Computed properties of HfTiFe3As2 (R3m)

This crystal was built from Ti2Fe3As2 (R3m) by making a 1 + 1 superlattice of Ti and Hf (0001) planes (on the ordered crystal's own axes).

Method
The geometry is from HSE06 (VASP, 450 eV cutoff) under symmetry constraints. Single-point runs followed with RPA@r2SCAN (VASP). Values from r2SCAN (VASP) follow a separate relaxation.

Computing times, on virtual CPUs of a shared Intel Xeon server
Method | k-points | One run
HSE06 (VASP) | 4×4×4 | not given
r2SCAN (VASP) | 7×7×7 | not given
MS2 (GPAW) | 7×7×7 | 18 min on 2 CPUs
DSH (VASP) | 4×4×4 | not given
RPA@r2SCAN (VASP) | n/a | not given
One run is the wall time to compute the 7-atom cell from scratch, at fixed geometry with those k-points, plus any analysis of its bands, orbitals and charges, which differs between methods. One run of DSH (VASP) leaves out the run for its permittivity. Semilocal runs correct the energies, forces and stresses of HSE06 (VASP) for a coarse k-mesh, and a single run's time leaves them out. The RPA's time for a cell covers about twenty starts of its program, on the primitive cell and several k-meshes, which count as one run.

The properties listed below are for a state with no moment on Fe. The RPA's numerical error is about 5 meV per atom in a crystal with a clear gap and 15 in one without, or at times three times that, so it doesn't resolve smaller differences. Its formation energies count from magnetic elements whose own energies can be 0.1 to 0.2 eV per atom off. The HSE06 k-mesh is coarse, which can put its gap about 0.05 eV off.

Properties
Property | Method and value
Band gap (eV) | HSE06 gives 1.49, r2SCAN gives 0.82
Formation energy (eV/atom) | HSE06 gives −0.142, r2SCAN gives −0.365, RPA@r2SCAN gives −0.456
Volume per atom (Å³) | HSE06 gives 13.25, r2SCAN gives 13.52
Harmonic-mean electron mass (m_e) | r2SCAN gives 1.313

In HSE06 the gap is indirect; the valence edge is mainly Fe d and Fe p. PBEsol in the program VASP disagrees on the formation energy, giving −0.598 eV/atom.

Stability
At 0 K, the machine-learned potential MACE-MPA-0+D3(BJ) finds no imaginary vibration in a supercell of 56 atoms.

Structure
The crystal is trigonal (R3m). Its primitive cell in fractional coordinates:
a, b, c = 4.019, 4.019, 7.024 Å; α, β, γ = 73.38°, 106.62°, 120°
Hf 0.9995 0.0005 0.9986
Ti 0.4901 0.5099 0.4704
Fe 0.126 0.874 0.3779
Fe 0.6131 0.3869 0.8392
Fe 0.8701 0.1299 0.6102
As 0.248 0.752 0.7439
As 0.7448 0.2552 0.2343